Relaxed structures: Sn3Ge4Si3

One point defect at a time was put into Sn3Ge4Si3: Ge vacancy (next to 3 Ge and 1 Si); Ge-on-Sn antisite (site 2 of 3). The perfect cell has 30 atoms. Its lattice was held, and the atoms relaxed.

A neutral Ge vacancy (next to 3 Ge and 1 Si) in Sn3Ge4Si3 (Cm), 30-atom cell, relaxed in r2SCAN (VASP):
29
Lattice="-6.8594 -6.2434 -0.0148 -6.8594 6.2434 -0.0148 4.9697 0 -8.8497" pbc="T T T"
Sn 0.725 -2.13 -8.52
Sn -6.232 0 -8.54
Sn 0.725 2.13 -8.52
Si -3.556 -4.133 -8.228
Si -3.587 0 -8.228
Si -3.556 4.133 -8.228
Sn -2.883 -2.028 -6.786
Sn -2.883 2.028 -6.786
Sn 3.647 0 -6.739
Ge -7.485 0 -6.163
Ge -0.297 -2.015 -6.054
Ge -0.297 2.015 -6.054
Ge -6.927 -2.047 -4.891
Ge -6.927 2.047 -4.891
Sn 1.522 0 -4.597
Sn -4.336 -2.052 -4.36
Sn -4.336 2.052 -4.36
Si -3.82 -4.273 -3.118
Si -3.82 4.273 -3.118
Si -3.531 0 -2.987
Ge -8.201 -2.011 -2.756
Ge -8.201 2.011 -2.756
Ge -1.073 0 -2.726
Ge -7.411 -4.113 -1.509
Ge -7.378 0 -1.5
Ge -7.411 4.113 -1.509
Si -5.014 -4.165 -1.104
Si -5.014 4.165 -1.104
Si -4.922 0 -1.046

A neutral Ge vacancy (next to 3 Ge and 1 Si) in Sn3Ge4Si3 (Cm), 30-atom cell, relaxed in PBEsol (GPAW):
29
Lattice="-6.8502 -6.2388 -0.0118 -6.8502 6.2388 -0.0118 4.9668 0 -8.8291" pbc="T T T"
Sn 0.728 -2.136 -8.476
Sn -6.224 0 -8.544
Sn 0.728 2.136 -8.476
Si -3.544 -4.127 -8.184
Si -3.598 0 -8.196
Si -3.544 4.127 -8.184
Sn -2.864 -2.028 -6.752
Sn -2.864 2.028 -6.752
Sn 3.637 0 -6.705
Ge -7.476 0 -6.166
Ge -0.277 -1.945 -6
Ge -0.277 1.945 -6
Ge -6.915 -2.059 -4.888
Ge -6.915 2.059 -4.888
Sn 1.515 0 -4.594
Sn -4.333 -2.044 -4.332
Sn -4.333 2.044 -4.332
Si -3.818 -4.301 -3.131
Si -3.818 4.301 -3.131
Si -3.501 0 -2.962
Ge -1.034 0 -2.828
Ge -8.196 -2.016 -2.739
Ge -8.196 2.016 -2.739
Ge -7.425 -4.147 -1.519
Ge -7.352 0 -1.492
Ge -7.425 4.147 -1.519
Si -5.021 -4.139 -1.112
Si -5.021 4.139 -1.112
Si -4.906 0 -1.023

A neutral Ge-on-Sn antisite (site 2 of 3) in Sn3Ge4Si3 (Cm), 30-atom cell, relaxed in r2SCAN (VASP):
30
Lattice="-6.8594 -6.2434 -0.0148 -6.8594 6.2434 -0.0148 4.9697 0 -8.8497" pbc="T T T"
Sn 0.6 -2.081 -8.451
Sn -6.207 -0.012 -8.478
Sn 0.653 2.093 -8.463
Si -3.67 4.162 -8.175
Si -3.618 -4.054 -8.108
Si -3.618 -0.108 -8.108
Ge -3.088 -2.081 -6.787
Sn 3.761 0.024 -6.763
Sn -3.098 2.057 -6.778
Ge -0.696 -2.081 -6.118
Ge -7.427 0.001 -6.119
Ge -0.568 2.08 -6.104
Ge -6.965 -2.081 -4.827
Ge -0.17 -0.007 -4.795
Ge -7.03 2.088 -4.81
Sn -4.346 -2.081 -4.409
Sn -11.287 -0.019 -4.32
Sn -4.428 2.1 -4.305
Si -3.736 -4.158 -2.969
Si -3.736 -0.005 -2.969
Si -3.715 4.162 -2.927
Ge -8.143 -2.081 -2.637
Ge -1.33 0.019 -2.602
Ge -8.189 2.062 -2.617
Ge -7.437 -4.145 -1.392
Ge -7.437 -0.017 -1.392
Ge -7.466 4.162 -1.435
Si -5.03 -4.16 -0.993
Si -5.03 -0.002 -0.993
Si -5.059 4.162 -0.983

A neutral Ge-on-Sn antisite (site 2 of 3) in Sn3Ge4Si3 (Cm), 30-atom cell, relaxed in PBEsol (GPAW):
30
Lattice="-6.8502 -6.2388 -0.0118 -6.8502 6.2388 -0.0118 4.9668 0 -8.8291" pbc="T T T"
Sn -6.195 -0.011 -8.455
Sn 0.602 -2.08 -8.429
Sn 0.655 2.09 -8.443
Si -3.614 -4.055 -8.082
Si -3.614 -0.104 -8.082
Si -3.664 4.159 -8.147
Ge -3.084 -2.08 -6.762
Sn -3.095 2.056 -6.756
Sn 3.755 0.024 -6.744
Ge -0.69 -2.08 -6.103
Ge -7.416 0.002 -6.105
Ge -0.565 2.078 -6.093
Ge -6.952 -2.08 -4.815
Ge -0.166 -0.007 -4.785
Ge -7.016 2.087 -4.797
Sn -4.339 -2.08 -4.396
Sn -4.42 2.099 -4.293
Sn -4.42 6.22 -4.293
Si -3.731 -4.154 -2.965
Si -3.731 -0.005 -2.965
Si -3.708 4.159 -2.921
Ge -8.127 -2.08 -2.625
Ge -1.325 0.02 -2.593
Ge -8.175 2.06 -2.605
Ge -7.426 -4.144 -1.386
Ge -7.426 -0.015 -1.386
Ge -7.455 4.159 -1.431
Si -5.019 -4.157 -0.985
Si -5.019 -0.002 -0.985
Si -5.049 4.159 -0.975
